Relaxed structures: MnFe2Pt2Pd5

Biaxial strain was applied to MnFe2Pt2Pd5 in the (001) plane. Positive strain is tensile. The atoms and the rest of the lattice relaxed, so that the only stress is the imposed one.

MnFe2Pt2Pd5 (P4mm), -0.8% biaxial strain in the (001) plane, spin-polarized, relaxed in PBEsol (VASP):
{"group": "P4mm", "cell": {"a": 2.714, "c": 18.926}, "sites": [["Fe", "1a", 0, 0, 0.2007], ["Fe", "1a", 0, 0, 0.6017], ["Mn", "1a", 0, 0, 0.7963], ["Pd", "1b", 0.5, 0.5, 0.1073], ["Pd", "1b", 0.5, 0.5, 0.2941], ["Pd", "1b", 0.5, 0.5, 0.5088], ["Pd", "1b", 0.5, 0.5, 0.6971], ["Pd", "1b", 0.5, 0.5, 0.8926], ["Pt", "1a", 0, 0, 0.0001], ["Pt", "1a", 0, 0, 0.4014]]}

MnFe2Pt2Pd5 (P4mm), -1.6% biaxial strain in the (001) plane, spin-polarized, relaxed in PBEsol (VASP):
{"group": "P4mm", "cell": {"a": 2.692, "c": 19.111}, "sites": [["Fe", "1a", 0, 0, 0.2007], ["Fe", "1a", 0, 0, 0.6018], ["Mn", "1a", 0, 0, 0.7962], ["Pd", "1b", 0.5, 0.5, 0.1072], ["Pd", "1b", 0.5, 0.5, 0.2941], ["Pd", "1b", 0.5, 0.5, 0.5087], ["Pd", "1b", 0.5, 0.5, 0.6972], ["Pd", "1b", 0.5, 0.5, 0.8927], ["Pt", "1a", 0, 0, 0.0001], ["Pt", "1a", 0, 0, 0.4013]]}

MnFe2Pt2Pd5 (P4mm), -2.4% biaxial strain in the (001) plane, spin-polarized, relaxed in PBEsol (VASP):
{"group": "P4mm", "cell": {"a": 2.671, "c": 19.299}, "sites": [["Fe", "1a", 0, 0, 0.2007], ["Fe", "1a", 0, 0, 0.602], ["Mn", "1a", 0, 0, 0.7961], ["Pd", "1b", 0.5, 0.5, 0.1072], ["Pd", "1b", 0.5, 0.5, 0.2942], ["Pd", "1b", 0.5, 0.5, 0.5085], ["Pd", "1b", 0.5, 0.5, 0.6972], ["Pd", "1b", 0.5, 0.5, 0.8928], ["Pt", "1a", 0, 0, 0.0001], ["Pt", "1a", 0, 0, 0.4013]]}

MnFe2Pt2Pd5 (P4mm), -2.4% biaxial strain in the (001) plane, other dimensions held, spin-polarized, relaxed in PBEsol (VASP):
{"group": "P4mm", "cell": {"a": 2.671, "c": 18.742}, "sites": [["Fe", "1a", 0, 0, 0.2006], ["Fe", "1a", 0, 0, 0.6023], ["Mn", "1a", 0, 0, 0.796], ["Pd", "1b", 0.5, 0.5, 0.1072], ["Pd", "1b", 0.5, 0.5, 0.294], ["Pd", "1b", 0.5, 0.5, 0.5091], ["Pd", "1b", 0.5, 0.5, 0.6975], ["Pd", "1b", 0.5, 0.5, 0.8922], ["Pt", "1a", 0, 0, 0.4015], ["Pt", "1a", 0, 0, 0.9997]]}
